Relaxed structures: Ga2NbSbO8

In Ga2NbSbO8, one Ga atom in 8 (site 2 of 2) was replaced by Si or Sn. All runs used one cell of 48 atoms, in which the atoms and the lattice relaxed.

Ga2NbSbO8 (Cm), relaxed in r2SCAN+rVV10:
{"group": "Cm", "cell": {"a": 12.35, "b": 3.821, "c": 6.567, "beta": 107.33}, "sites": [["Ga", "2a", 0.1965, 0, 0.7994], ["Ga", "2a", 0.3044, 0.5, 0.19], ["Nb", "2a", 0.3959, 0.5, 0.773], ["O", "2a", 0.0595, 0, 0.8809], ["O", "2a", 0.128, 0, 0.5133], ["O", "2a", 0.1377, 0.5, 0.198], ["O", "2a", 0.2419, 0.5, 0.8577], ["O", "2a", 0.2607, 0, 0.1595], ["O", "2a", 0.3609, 0, 0.7938], ["O", "2a", 0.3652, 0.5, 0.4887], ["O", "2a", 0.4429, 0.5, 0.1253], ["Sb", "2a", 0.1064, 0, 0.2205]]}

Si substituting for Ga (site 2 of 2) in Ga2NbSbO8 (Cm), 1 in 8, relaxed in r2SCAN:
48
Lattice="-2.0409 3.8212 6.2613 -2.0409 -3.8212 6.2613 12.3855 0 -0.0155" pbc="T T T"
O 3.066 0 0.747
O 11.439 0 0.766
O 7.486 0 1.183
Ga 9.587 0 1.164
Sb 0.847 0 1.497
O 9.681 0 3.049
O 6.736 -1.901 3.172
O 6.736 1.901 3.172
O 0.384 0 3.312
Nb 3.291 -1.902 4.808
Nb 9.517 0 4.84
Nb 3.291 1.902 4.808
O 2.762 0 4.906
Ga 7.002 -1.926 4.969
O 9.062 -1.927 4.975
Ga 7.002 1.926 4.969
O 9.062 1.927 4.975
Ga 0.724 0 5.093
O 1.192 -2.023 5.314
O 1.192 2.023 5.314
O 7.43 0 5.352
O 5.108 -1.922 5.454
O -1.117 0 5.544
O 5.108 1.922 5.454
O 3.203 -1.897 6.987
O 3.203 1.897 6.987
O 0.983 0 7.101
O 9.355 0 7.109
O 7.049 -1.916 7.229
O 7.049 1.916 7.229
Ga 1.37 -1.899 7.418
Ga 7.516 0 7.431
Ga 1.37 1.899 7.418
O 5.454 0 7.458
O -0.674 -1.918 7.631
Sb 5.032 -1.915 7.603
O -0.674 1.918 7.631
Sb 5.032 1.915 7.603
Sb -1.218 0 7.828
O 1.517 -1.915 9.296
O 7.652 0 9.318
O 1.517 1.915 9.296
O -1.506 0 9.743
Nb 7.554 0 11.105
O 0.669 0 11.178
Si -1.195 0 11.398
O 5.41 0 11.601
O -2.971 0 11.736

Si substituting for Ga (site 2 of 2) in Ga2NbSbO8 (Cm), 1 in 8, relaxed in PBEsol:
48
Lattice="-2.0447 3.8326 6.2573 -2.0447 -3.8326 6.2573 12.4163 0 -0.0129" pbc="T T T"
O 3.069 0 0.749
O 11.472 0 0.755
O 7.53 0 1.186
Ga 9.618 0 1.169
Sb 0.859 0 1.489
O 9.708 0 3.053
O 6.705 -1.905 3.179
O 6.705 1.905 3.179
O 0.359 0 3.304
Nb 3.294 -1.906 4.817
Nb 9.538 0 4.846
Nb 3.294 1.906 4.817
O 2.773 0 4.901
Ga 7.025 -1.932 4.977
O 9.091 -1.933 4.963
Ga 7.025 1.932 4.977
O 9.091 1.933 4.963
Ga 0.729 0 5.084
O 1.204 -2.025 5.311
O 7.46 0 5.347
O 1.204 2.025 5.311
O 5.113 -1.93 5.455
O -1.122 0 5.538
O 5.113 1.93 5.455
O 3.209 -1.904 6.977
O 3.209 1.904 6.977
O 0.982 0 7.098
O 9.381 0 7.085
O 7.076 -1.922 7.212
O 7.076 1.922 7.212
Ga 1.375 -1.902 7.423
Ga 7.541 0 7.431
Ga 1.375 1.902 7.423
O 5.49 0 7.46
O -0.658 -1.923 7.625
Sb 5.047 -1.921 7.607
O -0.658 1.923 7.625
Sb 5.047 1.921 7.607
Sb -1.213 0 7.816
O 1.523 -1.917 9.3
O 7.682 0 9.316
O 1.523 1.917 9.3
O -1.525 0 9.736
Nb 7.573 0 11.105
O 0.666 0 11.171
Si -1.189 0 11.389
O 5.443 0 11.592
O -2.982 0 11.728

Si substituting for Ga (site 2 of 2) in Ga2NbSbO8 (Cm), 1 in 8, relaxed in r2SCAN+rVV10:
48
Lattice="-2.0413 3.8111 6.2526 -2.0413 -3.8111 6.2526 12.3536 0 -0.0266" pbc="T T T"
O 3.065 0 0.742
O 11.41 0 0.753
O 7.466 0 1.171
Ga 9.564 0 1.153
Sb 0.844 0 1.5
O 9.653 0 3.034
O 6.709 -1.897 3.161
O 6.709 1.897 3.161
O 0.361 0 3.309
Nb 3.279 -1.897 4.796
Nb 9.488 0 4.824
Nb 3.279 1.897 4.796
O 2.747 0 4.893
Ga 6.978 -1.921 4.956
O 9.032 -1.922 4.962
Ga 6.978 1.921 4.956
O 9.032 1.922 4.962
Ga 0.717 0 5.086
O 1.179 -2.018 5.301
O 7.401 0 5.334
O 1.179 2.018 5.301
O 5.094 -1.918 5.442
O 5.094 1.918 5.442
O -1.117 0 5.543
O 3.19 -1.893 6.969
O 3.19 1.893 6.969
O 0.981 0 7.091
O 9.326 0 7.087
O 7.029 -1.911 7.214
O 7.029 1.911 7.214
Ga 1.363 -1.894 7.404
O 5.433 0 7.436
Ga 7.492 0 7.411
Ga 1.363 1.894 7.404
O -0.677 -1.912 7.62
Sb 5.015 -1.91 7.588
O -0.677 1.912 7.62
Sb 5.015 1.91 7.588
Sb -1.219 0 7.818
O 1.513 -1.914 9.275
O 7.625 0 9.293
O 1.513 1.914 9.275
O -1.523 0 9.726
Nb 7.525 0 11.079
O 0.657 0 11.151
Si -1.206 0 11.38
O 5.382 0 11.576
O -2.974 0 11.723

Sn substituting for Ga (site 2 of 2) in Ga2NbSbO8 (Cm), 1 in 8, relaxed in r2SCAN:
48
Lattice="-2.047 3.8401 6.3354 -2.047 -3.8401 6.3354 12.5238 0 0.0163" pbc="T T T"
O 11.484 0 0.826
O 3.077 0 0.894
Ga 9.652 0 1.238
O 7.58 0 1.263
Sb 0.787 0 1.521
O 9.766 0 3.136
O 6.811 -1.921 3.247
O 6.811 1.921 3.247
O 0.434 0 3.368
Nb 3.441 -1.893 4.893
Nb 9.596 0 4.924
Nb 3.441 1.893 4.893
O 2.994 0 4.993
Ga 7.078 -1.916 5.052
O 9.109 -1.916 5.052
Ga 0.799 0 5.15
Ga 7.078 1.916 5.052
O 9.109 1.916 5.052
O 1.342 -1.868 5.398
O 7.51 0 5.446
O 1.342 1.868 5.398
O 5.227 -1.926 5.58
O -1.108 0 5.572
O 5.227 1.926 5.58
O 3.282 -1.919 7.105
O 9.469 0 7.143
O 3.282 1.919 7.105
O 0.983 0 7.244
O 7.13 -1.918 7.383
O 7.13 1.918 7.383
O -0.652 -1.916 7.644
Ga 1.437 -1.906 7.571
O 5.529 0 7.585
Ga 7.627 0 7.566
O -0.652 1.916 7.644
Ga 1.437 1.906 7.571
Sb 5.113 -1.918 7.748
Sb -1.185 0 7.706
Sb 5.113 1.918 7.748
O 1.591 -1.926 9.44
O 1.591 1.926 9.44
O 7.7 0 9.464
O -1.609 0 9.557
O 0.895 0 11.303
Nb 7.515 0 11.252
Sn -1.235 0 11.457
O 5.449 0 11.777
O -3.209 0 11.881

Sn substituting for Ga (site 2 of 2) in Ga2NbSbO8 (Cm), 1 in 8, relaxed in PBEsol:
48
Lattice="-2.0516 3.8504 6.3261 -2.0516 -3.8504 6.3261 12.5607 0 0.019" pbc="T T T"
O 11.528 0 0.814
O 3.068 0 0.905
Ga 9.691 0 1.239
O 7.625 0 1.269
Sb 0.807 0 1.504
O 9.8 0 3.133
O 6.79 -1.932 3.256
O 6.79 1.932 3.256
O 0.422 0 3.353
Nb 3.448 -1.897 4.896
Nb 9.624 0 4.922
Nb 3.448 1.897 4.896
O 9.144 -1.922 5.036
O 3.005 0 4.982
O 9.144 1.922 5.036
Ga 7.104 -1.92 5.064
Ga 0.805 0 5.135
Ga 7.104 1.92 5.064
O 1.357 -1.874 5.391
O 7.546 0 5.436
O 1.357 1.874 5.391
O 5.234 -1.933 5.575
O -1.115 0 5.551
O 5.234 1.933 5.575
O 3.29 -1.928 7.088
O 9.497 0 7.114
O 3.29 1.928 7.088
O 0.986 0 7.224
O 7.163 -1.923 7.352
O 7.163 1.923 7.352
O -0.635 -1.926 7.637
Ga 1.443 -1.907 7.565
O 5.57 0 7.576
Ga 7.655 0 7.559
O -0.635 1.926 7.637
Ga 1.443 1.907 7.565
Sb 5.128 -1.924 7.748
Sb -1.188 0 7.695
Sb 5.128 1.924 7.748
O 1.599 -1.927 9.433
O 1.599 1.927 9.433
O -1.683 0 9.543
O 7.732 0 9.457
Nb 7.539 0 11.246
O 0.898 0 11.285
Sn -1.234 0 11.432
O 5.484 0 11.765
O -3.218 0 11.881

Sn substituting for Ga (site 2 of 2) in Ga2NbSbO8 (Cm), 1 in 8, relaxed in r2SCAN+rVV10:
48
Lattice="-2.0467 3.8314 6.3237 -2.0467 -3.8314 6.3237 12.4928 0 0.0068" pbc="T T T"
O 11.456 0 0.812
O 3.079 0 0.89
O 7.558 0 1.249
Ga 9.629 0 1.226
Sb 0.783 0 1.524
O 9.738 0 3.119
O 6.786 -1.914 3.238
O 6.786 1.914 3.238
O 0.403 0 3.365
Nb 3.428 -1.889 4.879
Nb 9.571 0 4.906
Nb 3.428 1.889 4.879
Ga 7.056 -1.911 5.041
O 9.083 -1.911 5.038
O 2.969 0 4.978
Ga 7.056 1.911 5.041
O 9.083 1.911 5.038
Ga 0.796 0 5.139
O 1.331 -1.865 5.382
O 7.485 0 5.43
O 1.331 1.865 5.382
O 5.211 -1.919 5.567
O -1.105 0 5.567
O 5.211 1.919 5.567
O 3.269 -1.913 7.085
O 9.444 0 7.12
O 3.269 1.913 7.085
O 0.979 0 7.23
O 7.113 -1.913 7.362
O 7.113 1.913 7.362
Ga 7.607 0 7.542
O -0.653 -1.911 7.63
Ga 1.43 -1.904 7.553
O 5.51 0 7.563
O -0.653 1.911 7.63
Ga 1.43 1.904 7.553
Sb 5.095 -1.913 7.73
Sb -1.181 0 7.69
Sb 5.095 1.913 7.73
O 1.586 -1.924 9.416
O 7.674 0 9.435
O 1.586 1.924 9.416
O -1.622 0 9.535
Nb 7.488 0 11.223
O 0.884 0 11.276
Sn -1.243 0 11.432
O 5.421 0 11.747
O -3.209 0 11.861
